Computed properties of Cs2Ge2Cl3Br3 (Cm)

The starting structure is that of CsGeBr3 (R3m), with half of the Br replaced by Cl in one ordered arrangement.

Method
Structure relaxed by PBEsol in the program VASP. Also run on that structure: G0W0@PBE (VASP). Relaxed separately: the machine-learned potential PET-OMat-S.

Computing times, on virtual CPUs of a shared server
Method | k-points | One run
PBEsol (VASP) | 5×5×2 | not given
r2SCAN+D3(BJ) (GPAW) | 5×5×2 | 7.3 min on 2 CPUs
HSE06@PBE (GPAW) | 3×3×1 | 46 s on 2 CPUs
G0W0@PBE (VASP) | 2×2×1 | not given
PET-OMat-S | n/a | under 1 s on 1 CPU
One run is the wall time to compute the 10-atom cell from scratch, at fixed geometry with those k-points, plus any analysis of its bands, orbitals and charges, which differs between methods.

The G0W0@PBE gap is rough, as its k-mesh is coarse. The formation energy's elemental references include the Br2 molecule.

Structure
{"space_group": "Cm (No. 8)", "abc_angstrom": [7.665, 7.645, 10.9], "angles": [90, 90.39, 90], "sites": [["Cl", "2a", 0.5047, 0, 0.9861], ["Cl", "4b", 0.2707, 0.2296, 0.2429], ["Ge", "2a", 0.4983, 0, 0.7662], ["Ge", "2a", 0.4832, 0, 0.2515], ["Br", "4b", 0.252, 0.2495, 0.7524], ["Br", "2a", 0.5021, 0, 0.4872], ["Cs", "2a", 0.0006, 0, 0.0049], ["Cs", "2a", 0.0019, 0, 0.4955]]}

Properties
Method | Band gap (eV) | Formation energy (eV/atom) | Volume per atom (Å³) | Bulk modulus (GPa)
PBEsol | 0.74 | −1.327 | 31.94 | 16
G0W0@PBE | 1.47 | n/a | n/a | n/a
PET-OMat-S | n/a | −1.395 | 36.61 | 8

In PBEsol the gap is direct; the valence edge is mainly Br p and Ge s; the conduction edge is mainly Ge p.

Stability
At 0 K, PBEsol finds no imaginary vibration at the zone centre, though PET-OMat-S finds a vibration that is very soft or unstable.